Hexagonal LiMgBi from first principles

The starting structure is a calculated one from the Open Quantum Materials Database.

How was it computed?
Structure relaxed by r2SCAN in the program VASP. Relaxed separately: PBEsol (VASP) and the machine-learned potential PET-OMAD-S+D3(BJ).

Computing times, on virtual CPUs of a shared Intel Xeon server
Method | k-points | One run
r2SCAN (VASP) | 6×6×4 | 1.7 min on 1 CPU
PBEsol (VASP) | 6×6×4 | 32 s on 1 CPU
r2SCAN+D3(BJ) (VASP) | 6×6×4 | 2.6 min on 1 CPU
PBE0 (VASP) | 4×4×2 | 2.5 min on 2 CPUs
HSE06 (VASP) | 4×4×2 | 2.6 min on 2 CPUs
PET-OMAD-S+D3(BJ) | n/a | under 1 s on 1 CPU
One run is the wall time to compute the 6-atom cell from scratch, at fixed geometry with those k-points, plus any analysis of its bands, orbitals and charges, which differs between methods.

Spin-orbit coupling is left out of the properties listed below, though the crystal holds Bi.

Where are the atoms?
data_LiMgBi
_symmetry_space_group_name_H-M 'P63mc'
_symmetry_Int_Tables_number 186
_cell_length_a 4.755
_cell_length_b 4.755
_cell_length_c 7.895
_cell_angle_alpha 90
_cell_angle_beta 90
_cell_angle_gamma 120
loop_
_atom_site_label
_atom_site_fract_x
_atom_site_fract_y
_atom_site_fract_z
Li1 0 0 0.4742
Mg1 0.3333 0.6667 0.2314
Bi1 0.6667 0.3333 0.3592

What does the calculation predict?
Property | Method and value
Band gap (eV) | r2SCAN gives 0.74, PBEsol gives 0.08
Formation energy (eV/atom) | r2SCAN gives −0.482, PBEsol gives −0.382, PET-OMAD-S+D3(BJ) gives −0.386
Volume per atom (Å³) | r2SCAN gives 25.76, PBEsol gives 25.10, PET-OMAD-S+D3(BJ) gives 23.48
Bulk modulus (GPa) | PBEsol gives 30, PET-OMAD-S+D3(BJ) gives 36

In r2SCAN the valence edge is mainly Bi p. PBE0 typically makes a semiconductor's gap 0.5 eV too wide. The hybrid PBE0 in the program VASP disagrees on the band gap, giving 1.27 eV.

What has been measured?
A sample of this composition has been made, with a cell that fits F-43m (quoted by Kandpal et al., 2005).

What is known of its stability?
At 0 K, PBEsol finds no imaginary vibration at the zone centre.